Relaxed structures: TiTaCo6

Shear strain was applied to TiTaCo6 between [110] and [001]. The strain is the decrease of the right angle between them, in hundredths of a radian. Only the atoms relaxed in the strained cells.

TiTaCo6 (P4/mmm), relaxed in PBE (CP2K):
{"group": "P4/mmm", "cell": {"a": 3.609, "c": 7.202}, "sites": [["Co", "1c", 0.5, 0.5, 0], ["Co", "1d", 0.5, 0.5, 0.5], ["Co", "4i", 0, 0.5, 0.2467], ["Ta", "1b", 0, 0, 0.5], ["Ti", "1a", 0, 0, 0]]}

TiTaCo6 (P4/mmm), +1.12% shear strain between [110] and [001], relaxed in LDA (VASP):
{"group": "C2/m", "cell": {"a": 4.99, "b": 4.99, "c": 7.038, "beta": 90.64}, "sites": [["Co", "2b", 0, 0.5, 0], ["Co", "2d", 0, 0.5, 0.5], ["Co", "8j", 0.2499, 0.2498, 0.2451], ["Ta", "2c", 0, 0, 0.5], ["Ti", "2a", 0, 0, 0]]}

TiTaCo6 (P4/mmm), +1.12% shear strain between [110] and [001], relaxed in r2SCAN (VASP):
{"group": "C2/m", "cell": {"a": 5.057, "b": 5.056, "c": 7.136, "beta": 90.64}, "sites": [["Co", "2b", 0, 0.5, 0], ["Co", "2d", 0, 0.5, 0.5], ["Co", "8j", 0.2498, 0.2498, 0.2464], ["Ta", "2c", 0, 0, 0.5], ["Ti", "2a", 0, 0, 0]]}

TiTaCo6 (P4/mmm), +1.12% shear strain between [110] and [001], relaxed in PBE (CP2K):
{"group": "C2/m", "cell": {"a": 5.105, "b": 5.105, "c": 7.201, "beta": 90.64}, "sites": [["Co", "2b", 0, 0.5, 0], ["Co", "2d", 0, 0.5, 0.5], ["Co", "8j", 0.2498, 0.2498, 0.2467], ["Ta", "2c", 0, 0, 0.5], ["Ti", "2a", 0, 0, 0]]}

TiTaCo6 (P4/mmm), +2.25% shear strain between [110] and [001], relaxed in LDA (VASP):
{"group": "C2/m", "cell": {"a": 4.991, "b": 4.99, "c": 7.038, "beta": 91.29}, "sites": [["Co", "2b", 0, 0.5, 0], ["Co", "2d", 0, 0.5, 0.5], ["Co", "8j", 0.2497, 0.2496, 0.2451], ["Ta", "2c", 0, 0, 0.5], ["Ti", "2a", 0, 0, 0]]}

TiTaCo6 (P4/mmm), +2.25% shear strain between [110] and [001], relaxed in r2SCAN (VASP):
{"group": "C2/m", "cell": {"a": 5.057, "b": 5.056, "c": 7.137, "beta": 91.29}, "sites": [["Co", "2b", 0, 0.5, 0], ["Co", "2d", 0, 0.5, 0.5], ["Co", "8j", 0.2496, 0.2497, 0.2463], ["Ta", "2c", 0, 0, 0.5], ["Ti", "2a", 0, 0, 0]]}

TiTaCo6 (P4/mmm), +2.25% shear strain between [110] and [001], relaxed in PBE (CP2K):
{"group": "C2/m", "cell": {"a": 5.105, "b": 5.105, "c": 7.202, "beta": 91.29}, "sites": [["Co", "2b", 0, 0.5, 0], ["Co", "2d", 0, 0.5, 0.5], ["Co", "8j", 0.2496, 0.2497, 0.2467], ["Ta", "2c", 0, 0, 0.5], ["Ti", "2a", 0, 0, 0]]}

TiTaCo6 (P4/mmm), +3.38% shear strain between [110] and [001], relaxed in LDA (VASP):
{"group": "C2/m", "cell": {"a": 4.991, "b": 4.99, "c": 7.039, "beta": 91.94}, "sites": [["Co", "2b", 0, 0.5, 0], ["Co", "2d", 0, 0.5, 0.5], ["Co", "8j", 0.2496, 0.2493, 0.2451], ["Ta", "2c", 0, 0, 0.5], ["Ti", "2a", 0, 0, 0]]}

TiTaCo6 (P4/mmm), +3.38% shear strain between [110] and [001], relaxed in r2SCAN (VASP):
{"group": "C2/m", "cell": {"a": 5.057, "b": 5.056, "c": 7.137, "beta": 91.94}, "sites": [["Co", "2b", 0, 0.5, 0], ["Co", "2d", 0, 0.5, 0.5], ["Co", "8j", 0.2494, 0.2495, 0.2463], ["Ta", "2c", 0, 0, 0.5], ["Ti", "2a", 0, 0, 0]]}

TiTaCo6 (P4/mmm), +3.38% shear strain between [110] and [001], relaxed in PBE (CP2K):
{"group": "C2/m", "cell": {"a": 5.105, "b": 5.105, "c": 7.202, "beta": 91.94}, "sites": [["Co", "2b", 0, 0.5, 0], ["Co", "2d", 0, 0.5, 0.5], ["Co", "8j", 0.2493, 0.2495, 0.2467], ["Ta", "2c", 0, 0, 0.5], ["Ti", "2a", 0, 0, 0]]}
